Relaxed structures: Nb2Ga3Al3

One point defect at a time was put into Nb2Ga3Al3: Ga-on-Al antisite (next to 4 Al, 4 Ga and 4 Nb); Ga vacancy (site 3 of 3); Ga-on-Nb antisite. The perfect cell has 32 atoms. Its lattice was held, and the atoms relaxed.

A neutral Ga-on-Al antisite (next to 4 Al, 4 Ga and 4 Nb) in Nb2Ga3Al3 (P-4m2), 32-atom cell, relaxed in r2SCAN (VASP):
{"group": "I-4m2", "cell": {"a": 7.607, "c": 17.177}, "sites": [["Al", "2b", 0, 0, 0.5], ["Al", "4f", 0, 0.5, 0.5002], ["Al", "8i", 0, 0.2502, 0.1238], ["Al", "8i", 0, 0.2503, 0.6239], ["Ga", "2a", 0, 0, 0], ["Ga", "2c", 0, 0.5, 0.25], ["Ga", "2d", 0, 0.5, 0.75], ["Ga", "4e", 0, 0, 0.2499], ["Ga", "8g", 0.2491, 0.2491, 0.5], ["Ga", "8h", 0.2495, 0.2505, 0.75], ["Nb", "8i", 0, 0.2501, 0.3749], ["Nb", "8i", 0, 0.2501, 0.8748]]}

A neutral Ga-on-Al antisite (next to 4 Al, 4 Ga and 4 Nb) in Nb2Ga3Al3 (P-4m2), 32-atom cell, relaxed in PBEsol (GPAW):
{"group": "I-4m2", "cell": {"a": 7.605, "c": 17.16}, "sites": [["Al", "2b", 0, 0, 0.5], ["Al", "4f", 0, 0.5, 0.5002], ["Al", "8i", 0, 0.2503, 0.1241], ["Al", "8i", 0, 0.2503, 0.6241], ["Ga", "2a", 0, 0, 0], ["Ga", "2c", 0, 0.5, 0.25], ["Ga", "2d", 0, 0.5, 0.75], ["Ga", "4e", 0, 0, 0.2499], ["Ga", "8g", 0.2495, 0.2495, 0.5], ["Ga", "8h", 0.2495, 0.2505, 0.75], ["Nb", "8i", 0, 0.25, 0.8748], ["Nb", "8i", 0, 0.25, 0.3749]]}

A neutral Ga-on-Al antisite (next to 4 Al, 4 Ga and 4 Nb) in Nb2Ga3Al3 (P-4m2), 32-atom cell, relaxed in BEEF-vdW (VASP):
{"group": "I-4m2", "cell": {"a": 7.668, "c": 17.338}, "sites": [["Al", "2b", 0, 0, 0.5], ["Al", "4f", 0, 0.5, 0.5003], ["Al", "8i", 0, 0.2503, 0.6237], ["Al", "8i", 0, 0.2504, 0.1236], ["Ga", "2a", 0, 0, 0], ["Ga", "2c", 0, 0.5, 0.25], ["Ga", "2d", 0, 0.5, 0.75], ["Ga", "4e", 0, 0, 0.2498], ["Ga", "8g", 0.2488, 0.2488, 0.5], ["Ga", "8h", 0.2494, 0.2506, 0.75], ["Nb", "8i", 0, 0.25, 0.3751], ["Nb", "8i", 0, 0.2502, 0.875]]}

A neutral Ga vacancy (site 3 of 3) in Nb2Ga3Al3 (P-4m2), 32-atom cell, relaxed in r2SCAN (VASP):
{"group": "I-4m2", "cell": {"a": 7.607, "c": 17.177}, "sites": [["Al", "8h", 0.2382, 0.2618, 0.25], ["Al", "8i", 0, 0.2525, 0.6291], ["Al", "8i", 0, 0.2577, 0.131], ["Ga", "2a", 0, 0, 0], ["Ga", "2b", 0, 0, 0.5], ["Ga", "2d", 0, 0.5, 0.75], ["Ga", "4e", 0, 0, 0.2501], ["Ga", "4f", 0, 0.5, 0.5005], ["Ga", "8g", 0.2491, 0.2491, 0], ["Nb", "8i", 0, 0.246, 0.3778], ["Nb", "8i", 0, 0.2479, 0.8754]]}

A neutral Ga vacancy (site 3 of 3) in Nb2Ga3Al3 (P-4m2), 32-atom cell, relaxed in PBEsol (GPAW):
{"group": "I-4m2", "cell": {"a": 7.605, "c": 17.16}, "sites": [["Al", "8h", 0.2366, 0.2634, 0.25], ["Al", "8i", 0, 0.2527, 0.6289], ["Al", "8i", 0, 0.2584, 0.1304], ["Ga", "2a", 0, 0, 0], ["Ga", "2b", 0, 0, 0.5], ["Ga", "2d", 0, 0.5, 0.75], ["Ga", "4e", 0, 0, 0.2501], ["Ga", "4f", 0, 0.5, 0.5007], ["Ga", "8g", 0.249, 0.249, 0], ["Nb", "8i", 0, 0.2455, 0.378], ["Nb", "8i", 0, 0.2474, 0.8754]]}

A neutral Ga vacancy (site 3 of 3) in Nb2Ga3Al3 (P-4m2), 32-atom cell, relaxed in BEEF-vdW (VASP):
{"group": "I-4m2", "cell": {"a": 7.668, "c": 17.338}, "sites": [["Al", "8h", 0.2369, 0.2631, 0.25], ["Al", "8i", 0, 0.2527, 0.6295], ["Al", "8i", 0, 0.2583, 0.1313], ["Ga", "2a", 0, 0, 0], ["Ga", "2b", 0, 0, 0.5], ["Ga", "2d", 0, 0.5, 0.75], ["Ga", "4e", 0, 0, 0.2501], ["Ga", "4f", 0, 0.5, 0.5007], ["Ga", "8g", 0.2488, 0.2488, 0], ["Nb", "8i", 0, 0.2458, 0.3776], ["Nb", "8i", 0, 0.2475, 0.8751]]}

A neutral Ga-on-Nb antisite in Nb2Ga3Al3 (P-4m2), 32-atom cell, relaxed in r2SCAN (VASP):
32
Lattice="0 7.6075 0 -7.6075 0 0 3.8037 3.8037 8.5887" pbc="T T T"
Ga -3.804 3.833 0.004
Ga -5.671 5.706 0.006
Ga -1.937 5.706 0.006
Ga -3.804 7.578 0.004
Nb 0 5.706 2.15
Nb -3.804 1.902 2.15
Ga 0 1.902 2.15
Al -5.718 3.789 2.164
Al -1.89 3.789 2.164
Nb -3.804 5.706 2.15
Al -5.718 7.623 2.164
Al -1.89 7.623 2.164
Al -3.804 3.825 4.295
Al 0 3.861 4.295
Ga -5.675 5.706 4.29
Ga -1.933 5.706 4.29
Al 0 7.55 4.295
Al -3.804 7.587 4.295
Ga -5.655 9.509 4.319
Ga -1.953 9.509 4.319
Al 0 9.509 6.325
Al 0 5.706 6.422
Al -3.804 9.509 6.406
Nb -1.901 3.803 6.451
Nb 1.901 3.803 6.451
Al -3.804 5.706 6.478
Nb -1.901 7.608 6.451
Nb 1.901 7.608 6.451
Ga -1.85 5.706 8.584
Ga 1.85 5.706 8.584
Ga -3.804 7.67 8.569
Ga -3.804 11.349 8.569

A neutral Ga-on-Nb antisite in Nb2Ga3Al3 (P-4m2), 32-atom cell, relaxed in PBEsol (GPAW):
32
Lattice="0 7.6051 0 -7.6051 0 0 3.8025 3.8025 8.5802" pbc="T T T"
Ga -3.803 3.831 0.004
Ga -5.669 5.704 0.005
Ga -1.936 5.704 0.005
Ga -3.803 7.576 0.004
Nb -3.803 1.901 2.148
Ga 0 1.901 2.139
Nb -3.803 5.704 2.147
Nb 0 5.704 2.145
Al -5.711 3.793 2.16
Al -1.894 3.793 2.16
Al -5.711 7.615 2.16
Al -1.894 7.615 2.16
Al -3.803 3.823 4.291
Al 0 3.859 4.297
Ga -5.673 5.704 4.285
Ga -1.932 5.704 4.285
Al 0 7.548 4.297
Al -3.803 7.584 4.291
Ga -5.65 9.506 4.321
Ga -1.955 9.506 4.321
Al 0 9.506 6.346
Nb -1.9 3.802 6.445
Nb 1.9 3.802 6.445
Al 0 5.704 6.419
Nb -1.9 7.605 6.445
Nb 1.9 7.605 6.445
Al -3.803 9.506 6.406
Al -3.803 5.704 6.463
Ga -1.848 5.704 8.569
Ga 1.848 5.704 8.569
Ga -3.803 7.669 8.554
Ga -3.803 11.344 8.554

A neutral Ga-on-Nb antisite in Nb2Ga3Al3 (P-4m2), 32-atom cell, relaxed in BEEF-vdW (VASP):
32
Lattice="0 7.6677 0 -7.6677 0 0 3.8338 3.8338 8.6688" pbc="T T T"
Ga -3.834 3.866 0.002
Ga -5.714 5.751 0.003
Ga -1.954 5.751 0.003
Ga -3.834 7.635 0.002
Nb -3.834 1.917 2.174
Ga 0 1.917 2.177
Al -5.761 3.822 2.19
Al -1.907 3.822 2.19
Nb -3.834 5.751 2.173
Nb 0 5.751 2.172
Al -5.761 7.679 2.19
Al -1.907 7.679 2.19
Al -3.834 3.855 4.335
Al 0 3.897 4.341
Ga -5.716 5.751 4.331
Ga -1.952 5.751 4.331
Al -3.834 7.646 4.335
Al 0 7.604 4.341
Ga -5.698 9.585 4.364
Ga -1.97 9.585 4.364
Al 0 9.585 6.386
Nb -1.915 3.834 6.506
Nb 1.915 3.834 6.506
Al -3.834 5.751 6.523
Al 0 5.751 6.481
Nb -1.915 7.668 6.506
Nb 1.915 7.668 6.506
Al -3.834 9.585 6.468
Ga -3.834 7.73 8.645
Ga -3.834 11.44 8.645
Ga -1.866 5.751 8.66
Ga 1.866 5.751 8.66
